Computed properties of PtGeSi (F-43m)

This crystal was modelled from PtPdSi (F-43m) by replacing Pd by Ge.

We optimised the atoms and lattice with plane-wave r2SCAN in our DFT code, keeping the symmetry. For comparison we relaxed it with the hybrid HSE06 (our DFT code).

Computing times, on virtual CPUs of a shared AMD EPYC server
Method | k-points | One run
r2SCAN (our DFT code) | 12×12×12 | 20 s on 1 CPU
SCAN (VASP) | 12×12×12 | not given
TM (VASP) | 12×12×12 | not given
HSE06 (our DFT code) | 10×10×10 | 38 s on 4 CPUs
HSEsol (our DFT code) | 10×10×10 | 29 s on 4 CPUs
One run is the wall time to compute the 3-atom cell from scratch, at fixed geometry with those k-points, plus any analysis of its bands, orbitals and charges, which differs between methods.

A machine-learned potential finds that this structure, once disturbed, distorts and gains at least 177 meV per atom. The plasma energy is the unscreened one, from the bands' slopes on the Fermi surface, which was sampled on a fine grid of its own, and not on the k-mesh. It is not the plasmon's energy, which is shifted by transitions between bands. Among metals that have been measured, Drude fits to optical data mostly come within 10% of such values for simple and noble metals. They are up to about 40% lower for transition metals and their compounds, and lower still for strongly correlated ones. Spin-orbit coupling can matter with Pt: in tests on metals with 5d elements, it lowered the plasma energy by 5% typically and 17% at most. The product ρλ of resistivity and mean free path follows from the Fermi surface alone, which was sampled on a fine grid of its own, and not on the k-mesh. It assumes one mean free path λ for all electrons, and gives neither ρ nor λ by itself. The smaller it is, the less resistivity a thin film's or wire's surfaces add. As a guide to real films it is rough: among metals that have been measured, fits to resistivity against thickness match it for some, and are larger for most, at times tenfold. Spin-orbit coupling can matter with Pt: in tests on W and Pt, it raised ρλ by 10 to 25%. HSE06 tends to make a metal's bands too wide and its moments too large, so a GGA is often nearer to measurement.

Method | Formation energy (eV/atom) | Volume per atom (Å³) | Drude plasma energy (mean over directions), in eV | Resistivity times mean free path, ρλ (mean over directions), in 10⁻¹⁶ Ω m²
r2SCAN | 0.036 | 16.88 | 7.54 | 8.93
HSE06 | −0.014 | 16.91 | n/a | n/a

It has no band gap in r2SCAN, and the states at the Fermi level are mainly Pt d, Si p and Ge p. It has none in HSE06 or HSEsol either.

At 0 K, PBEsol in our DFT code finds it unstable against strain, though the hybrid HSEsol in our DFT code finds no imaginary vibration at the zone centre. In r2SCAN it is unstable against its elements.

The crystal is cubic (F-43m). Its primitive cell in JSON:
{"lattice_angstrom": [[0.0, 2.9364, 2.9364], [2.9364, 0.0, 2.9364], [2.9364, 2.9364, 0.0]], "species": ["Si", "Ge", "Pt"], "fractional": [[0.75, 0.75, 0.75], [0.0, 0.0, 0.0], [0.5, 0.5, 0.5]]}